Relaxed structures: Cd6SSeTe4

In Cd6SSeTe4, every Cd atom was replaced by Zn or Hg. Each began in the structure of Cd6SSeTe4, and the atoms and the lattice relaxed within its symmetry.

Cd6SSeTe4 (P3m1), relaxed in r2SCAN+D3(BJ)-ATM:
{"group": "P3m1", "cell": {"a": 4.487, "c": 21.996}, "sites": [["Cd", "1b", "1/3", "2/3", 0.3345], ["Cd", "1b", "1/3", "2/3", 0.6858], ["Cd", "1b", "1/3", "2/3", 0.9828], ["Cd", "1c", "2/3", "1/3", 0.159], ["Cd", "1c", "2/3", "1/3", 0.5101], ["Cd", "1c", "2/3", "1/3", 0.8282], ["S", "1b", "1/3", "2/3", 0.8011], ["Se", "1c", "2/3", "1/3", 0.9488], ["Te", "1b", "1/3", "2/3", 0.1116], ["Te", "1b", "1/3", "2/3", 0.4627], ["Te", "1c", "2/3", "1/3", 0.2872], ["Te", "1c", "2/3", "1/3", 0.6382]]}

Zn6SSeTe4 (P3m1), relaxed in r2SCAN+D3(BJ)-ATM:
{"group": "P3m1", "cell": {"a": 4.167, "c": 20.512}, "sites": [["S", "1b", "1/3", "2/3", 0.799], ["Se", "1c", "2/3", "1/3", 0.9484], ["Te", "1b", "1/3", "2/3", 0.1125], ["Te", "1b", "1/3", "2/3", 0.4626], ["Te", "1c", "2/3", "1/3", 0.2876], ["Te", "1c", "2/3", "1/3", 0.6376], ["Zn", "1b", "1/3", "2/3", 0.3347], ["Zn", "1b", "1/3", "2/3", 0.6856], ["Zn", "1b", "1/3", "2/3", 0.9838], ["Zn", "1c", "2/3", "1/3", 0.1597], ["Zn", "1c", "2/3", "1/3", 0.5097], ["Zn", "1c", "2/3", "1/3", 0.8287]]}
